Relaxed structures: Mg6NiO8

One point defect at a time was put into Mg6NiO8: Mg vacancy; Ni-on-Mg antisite; Mg interstitial. The perfect cell has 30 atoms. Its lattice was held, and the atoms relaxed.

A neutral Mg vacancy in Mg6NiO8 (Fm-3m), 30-atom cell, spin-polarized, relaxed in r2SCAN:
{"group": "Pmmm", "cell": {"a": 5.888, "b": 5.888, "c": 8.327}, "sites": [["Mg", "8A", 0.2548, 0.246, 0.246], ["Mg", "1d", 0.5, 0, 0.5], ["Mg", "1e", 0, 0.5, 0], ["Mg", "1g", 0, 0.5, 0.5], ["Ni", "1a", 0, 0, 0], ["Ni", "1h", 0.5, 0.5, 0.5], ["O", "2q", 0, 0, 0.2268], ["O", "2r", 0, 0.5, 0.2495], ["O", "2s", 0.5, 0, 0.2594], ["O", "2t", 0.5, 0.5, 0.2715], ["O", "4y", 0.2127, 0.2317, 0], ["O", "4z", 0.2732, 0.2742, 0.5]]}

A neutral Mg vacancy in Mg6NiO8 (Fm-3m), 30-atom cell, spin-polarized, relaxed in PBEsol:
{"group": "Pmmm", "cell": {"a": 5.9, "b": 5.9, "c": 8.344}, "sites": [["Mg", "8A", 0.2555, 0.2454, 0.2442], ["Mg", "1d", 0.5, 0, 0.5], ["Mg", "1e", 0, 0.5, 0], ["Mg", "1g", 0, 0.5, 0.5], ["Ni", "1a", 0, 0, 0], ["Ni", "1h", 0.5, 0.5, 0.5], ["O", "2q", 0, 0, 0.2271], ["O", "2r", 0, 0.5, 0.2494], ["O", "2s", 0.5, 0, 0.2607], ["O", "2t", 0.5, 0.5, 0.2721], ["O", "4y", 0.2144, 0.23, 0], ["O", "4z", 0.2736, 0.2753, 0.5]]}

A neutral Mg vacancy in Mg6NiO8 (Fm-3m), 30-atom cell, spin-polarized, relaxed in r2SCAN+rVV10:
{"group": "Pmmm", "cell": {"a": 5.874, "b": 5.874, "c": 8.307}, "sites": [["Mg", "8A", 0.2548, 0.2461, 0.2459], ["Mg", "1d", 0.5, 0, 0.5], ["Mg", "1e", 0, 0.5, 0], ["Mg", "1g", 0, 0.5, 0.5], ["Ni", "1a", 0, 0, 0], ["Ni", "1h", 0.5, 0.5, 0.5], ["O", "2q", 0, 0, 0.2272], ["O", "2r", 0, 0.5, 0.2494], ["O", "2s", 0.5, 0, 0.259], ["O", "2t", 0.5, 0.5, 0.2713], ["O", "4y", 0.2136, 0.2317, 0], ["O", "4z", 0.2728, 0.2738, 0.5]]}

A neutral Ni-on-Mg antisite in Mg6NiO8 (Fm-3m), 30-atom cell, spin-polarized, relaxed in r2SCAN:
{"group": "Pmmm", "cell": {"a": 5.888, "b": 5.888, "c": 8.327}, "sites": [["Mg", "8A", 0.2508, 0.2494, 0.2493], ["Mg", "1d", 0.5, 0, 0.5], ["Mg", "1e", 0, 0.5, 0], ["Mg", "1g", 0, 0.5, 0.5], ["Ni", "1a", 0, 0, 0], ["Ni", "1b", 0.5, 0, 0], ["Ni", "1h", 0.5, 0.5, 0.5], ["O", "2q", 0, 0, 0.2276], ["O", "2r", 0, 0.5, 0.2488], ["O", "2s", 0.5, 0, 0.2514], ["O", "2t", 0.5, 0.5, 0.2724], ["O", "4y", 0.2273, 0.2261, 0], ["O", "4z", 0.2726, 0.2726, 0.5]]}

A neutral Ni-on-Mg antisite in Mg6NiO8 (Fm-3m), 30-atom cell, spin-polarized, relaxed in PBEsol:
{"group": "Pmmm", "cell": {"a": 5.9, "b": 5.9, "c": 8.344}, "sites": [["Mg", "8A", 0.2511, 0.249, 0.249], ["Mg", "1d", 0.5, 0, 0.5], ["Mg", "1e", 0, 0.5, 0], ["Mg", "1g", 0, 0.5, 0.5], ["Ni", "1a", 0, 0, 0], ["Ni", "1b", 0.5, 0, 0], ["Ni", "1h", 0.5, 0.5, 0.5], ["O", "2q", 0, 0, 0.2279], ["O", "2r", 0, 0.5, 0.248], ["O", "2s", 0.5, 0, 0.2508], ["O", "2t", 0.5, 0.5, 0.2725], ["O", "4y", 0.2286, 0.2244, 0], ["O", "4z", 0.2728, 0.2727, 0.5]]}

A neutral Ni-on-Mg antisite in Mg6NiO8 (Fm-3m), 30-atom cell, spin-polarized, relaxed in r2SCAN+rVV10:
{"group": "Pmmm", "cell": {"a": 5.874, "b": 5.874, "c": 8.307}, "sites": [["Mg", "8A", 0.2508, 0.2494, 0.2493], ["Mg", "1d", 0.5, 0, 0.5], ["Mg", "1e", 0, 0.5, 0], ["Mg", "1g", 0, 0.5, 0.5], ["Ni", "1a", 0, 0, 0], ["Ni", "1b", 0.5, 0, 0], ["Ni", "1h", 0.5, 0.5, 0.5], ["O", "2q", 0, 0, 0.2279], ["O", "2r", 0, 0.5, 0.2489], ["O", "2s", 0.5, 0, 0.2514], ["O", "2t", 0.5, 0.5, 0.272], ["O", "4y", 0.2277, 0.2265, 0], ["O", "4z", 0.2723, 0.2723, 0.5]]}

A neutral Mg interstitial in Mg6NiO8 (Fm-3m), 30-atom cell, spin-polarized, relaxed in r2SCAN:
{"group": "P4/mmm", "cell": {"a": 5.888, "c": 8.327}, "sites": [["Mg", "1b", 0, 0, 0.5], ["Mg", "2e", 0, 0.5, 0.5], ["Mg", "2f", 0, 0.5, 0], ["Mg", "8r", 0.2517, 0.2517, 0.2457], ["Ni", "1a", 0, 0, 0], ["Ni", "1d", 0.5, 0.5, 0.5], ["O", "2g", 0, 0, 0.2572], ["O", "2h", 0.5, 0.5, 0.275], ["O", "4i", 0, 0.5, 0.2493], ["O", "4j", 0.2289, 0.2289, 0], ["O", "4k", 0.2526, 0.2526, 0.5]]}

A neutral Mg interstitial in Mg6NiO8 (Fm-3m), 30-atom cell, spin-polarized, relaxed in PBEsol:
{"group": "P4/mmm", "cell": {"a": 5.9, "c": 8.344}, "sites": [["Mg", "1b", 0, 0, 0.5], ["Mg", "2e", 0, 0.5, 0.5], ["Mg", "2f", 0, 0.5, 0], ["Mg", "8r", 0.2519, 0.2519, 0.2456], ["Ni", "1a", 0, 0, 0], ["Ni", "1d", 0.5, 0.5, 0.5], ["O", "2g", 0, 0, 0.2566], ["O", "2h", 0.5, 0.5, 0.2749], ["O", "4i", 0, 0.5, 0.2494], ["O", "4j", 0.2285, 0.2285, 0], ["O", "4k", 0.2527, 0.2527, 0.5]]}

A neutral Mg interstitial in Mg6NiO8 (Fm-3m), 30-atom cell, spin-polarized, relaxed in r2SCAN+rVV10:
{"group": "P4/mmm", "cell": {"a": 5.874, "c": 8.307}, "sites": [["Mg", "1b", 0, 0, 0.5], ["Mg", "2e", 0, 0.5, 0.5], ["Mg", "2f", 0, 0.5, 0], ["Mg", "8r", 0.2518, 0.2518, 0.2456], ["Ni", "1a", 0, 0, 0], ["Ni", "1d", 0.5, 0.5, 0.5], ["O", "2g", 0, 0, 0.2569], ["O", "2h", 0.5, 0.5, 0.2746], ["O", "4i", 0, 0.5, 0.2494], ["O", "4j", 0.2293, 0.2293, 0], ["O", "4k", 0.2526, 0.2526, 0.5]]}
